Crystal record: InNiBr3 (Pnma)

InNiBr3 was derived from InCrBr3 (P21/c) by replacing Cr by Ni.

Method
We optimised the atoms and lattice with plane-wave PBEsol in VASP, keeping the symmetry. We then ran the hybrid HSE06 (VASP) on the result. For comparison we relaxed it with the machine-learned potential PET-OMat-S.

Computing times, on virtual CPUs of a shared server
Method | k-points | One run
PBEsol (VASP) | 5×1×2 | 4.2 min on 6 CPUs
HSE06 (VASP) | 3×1×1 | 10 min on 6 CPUs
PET-OMat-S | n/a | under 1 s on 1 CPU
One run is the wall time to compute the 20-atom cell from scratch, at fixed geometry with those k-points, plus any analysis of its bands, orbitals and charges, which differs between methods.

The HSE06 k-mesh misses a band edge, which was reached by a step of 0.22 eV along the PBEsol bands. The formation energy's elemental references include the Br2 molecule. The spins were started parallel, and another order may lie lower.

Properties
Method | Band gap (eV) | Formation energy (eV/atom) | Spin moment per atom (μB) | Volume per atom (Å³)
PBEsol | 0.00 | −0.577 | 0.39 | 24.62
HSE06 | 1.49 | n/a | 0.40 | n/a
PET-OMat-S | n/a | −0.615 | n/a | 27.48

It has no band gap in PBEsol.

Stability
At 0 K, PET-OMat-S finds it unstable against strain.

Structure
The crystal is orthorhombic (Pnma). Its primitive cell in extended XYZ format, in Å:
20
Lattice="3.7426 0 0.1336 0 14.3903 0 -0.3261 0 9.1318" pbc="T T T"
Ni 0.722 13.641 6.003
Ni 2.531 6.445 7.828
Ni 2.694 0.75 3.262
Ni 0.885 7.945 1.437
Br 0.847 10.168 2.526
Br 2.733 2.973 2.173
Br 2.57 4.222 6.739
Br 0.684 11.417 7.092
Br 0.93 5.758 0.193
Br 2.65 12.953 4.506
Br 2.487 8.633 9.072
Br 0.767 1.438 4.759
Br 2.704 7.115 2.977
Br 0.875 14.31 1.723
Br 0.712 7.276 6.288
Br 2.541 0.081 7.543
In 2.63 9.68 5.063
In 0.624 2.485 8.768
In 0.787 4.71 4.202
In 2.793 11.905 0.497